Relaxed structures: Hf2ZrTiN4

Biaxial strain was applied to Hf2ZrTiN4 in the (001) plane. Positive strain is tensile. Indices refer to the conventional cell of the ordered crystal (P2/m). The atoms and the rest of the lattice relaxed, so that the only stress is the imposed one.

Hf2ZrTiN4 (P2/m), -0.5% biaxial strain in the (001) plane, relaxed in PBEsol (VASP):
{"group": "P2/m", "cell": {"a": 5.418, "b": 3.138, "c": 5.467, "beta": 109.4}, "sites": [["Hf", "1e", 0.5, 0.5, 0], ["Hf", "1g", 0.5, 0, 0.5], ["N", "2m", 0.2539, 0, 0.7577], ["N", "2n", 0.2487, 0.5, 0.2433], ["Ti", "1a", 0, 0, 0], ["Zr", "1f", 0, 0.5, 0.5]]}

Hf2ZrTiN4 (P2/m), -1% biaxial strain in the (001) plane, relaxed in PBEsol (VASP):
{"group": "P2/m", "cell": {"a": 5.39, "b": 3.122, "c": 5.485, "beta": 109.23}, "sites": [["Hf", "1e", 0.5, 0.5, 0], ["Hf", "1g", 0.5, 0, 0.5], ["N", "2m", 0.2537, 0, 0.758], ["N", "2n", 0.2482, 0.5, 0.2428], ["Ti", "1a", 0, 0, 0], ["Zr", "1f", 0, 0.5, 0.5]]}

Hf2ZrTiN4 (P2/m), -1.5% biaxial strain in the (001) plane, relaxed in PBEsol (VASP):
{"group": "P2/m", "cell": {"a": 5.363, "b": 3.106, "c": 5.503, "beta": 109.06}, "sites": [["Hf", "1e", 0.5, 0.5, 0], ["Hf", "1g", 0.5, 0, 0.5], ["N", "2m", 0.2535, 0, 0.7583], ["N", "2n", 0.2478, 0.5, 0.2423], ["Ti", "1a", 0, 0, 0], ["Zr", "1f", 0, 0.5, 0.5]]}

Hf2ZrTiN4 (P2/m), -1.5% biaxial strain in the (001) plane, relaxed in LAK (VASP):
{"group": "P2/m", "cell": {"a": 5.449, "b": 3.15, "c": 5.575, "beta": 109.05}, "sites": [["Hf", "1e", 0.5, 0.5, 0], ["Hf", "1g", 0.5, 0, 0.5], ["N", "2m", 0.2575, 0, 0.7592], ["N", "2n", 0.2521, 0.5, 0.2446], ["Ti", "1a", 0, 0, 0], ["Zr", "1f", 0, 0.5, 0.5]]}

Hf2ZrTiN4 (P2/m), -1.5% biaxial strain in the (001) plane, other dimensions held, relaxed in PBEsol (VASP):
{"group": "P2/m", "cell": {"a": 5.363, "b": 3.106, "c": 5.441, "beta": 109.3}, "sites": [["Hf", "1e", 0.5, 0.5, 0], ["Hf", "1g", 0.5, 0, 0.5], ["N", "2m", 0.2531, 0, 0.7581], ["N", "2n", 0.2474, 0.5, 0.2422], ["Ti", "1a", 0, 0, 0], ["Zr", "1f", 0, 0.5, 0.5]]}
